Crystal record: HgZnSiTe4 (I-4)

This crystal was built from HgZnSiSe4 (I-4; itself made from ZnAl2Se4 by substitution) by replacing Se by Te.

How was it computed?
We optimised the atoms and lattice with plane-wave PBE in our DFT code, keeping the symmetry. We then ran the hybrid HSE06 (VASP) on the result. For comparison we relaxed it with the machine-learned potential PET-OMAD-S.

Computing times, on virtual CPUs of a shared Intel Xeon (Granite Rapids) server
Method | k-points | One run
PBE (our DFT code) | 6×6×6 | 1.7 min on 1 CPU
MS2 (VASP) | 6×6×6 | not given
HSE06 (VASP) | 3×3×3 | not given
PET-OMAD-S | n/a | under 1 s on 1 CPU
One run is the wall time to compute the 7-atom cell from scratch, at fixed geometry with those k-points, plus any analysis of its bands, orbitals and charges, which differs between methods.

Spin-orbit coupling is left out of the properties listed below, though the crystal holds Hg and Te.

Where are the atoms?
data_HgZnSiTe4
_symmetry_space_group_name_H-M 'I-4'
_symmetry_Int_Tables_number 82
_cell_length_a 6.403
_cell_length_b 6.403
_cell_length_c 11.429
_cell_angle_alpha 90
_cell_angle_beta 90
_cell_angle_gamma 90
loop_
_atom_site_label
_atom_site_fract_x
_atom_site_fract_y
_atom_site_fract_z
Si1 0 0.5 0.25
Zn1 0 0 0
Te1 0.2328 0.2417 0.1414
Hg1 0 0 0.5

Zn has 4 Te at 2.69 Å; Si has 4 Te at 2.55 Å; Hg has 4 Te at 2.88 Å.

What does the calculation predict?
Band gap (eV): PBE gives 1.07, HSE06 gives 1.77
Formation energy (eV/atom): PBE gives −0.194, PET-OMAD-S gives −0.149
Volume per atom (Å³): PBE gives 33.47, PET-OMAD-S gives 31.30
Bulk modulus (GPa): PBE gives 25, PET-OMAD-S gives 28
Harmonic-mean electron mass (m_e): PBE gives 0.126
Shear modulus (GPa): PBE gives 14, PET-OMAD-S gives 13

In PBE the gap is direct; the valence edge is mainly Te p.

What is known of its stability?
At 0 K, PBE finds no imaginary vibration at the zone centre.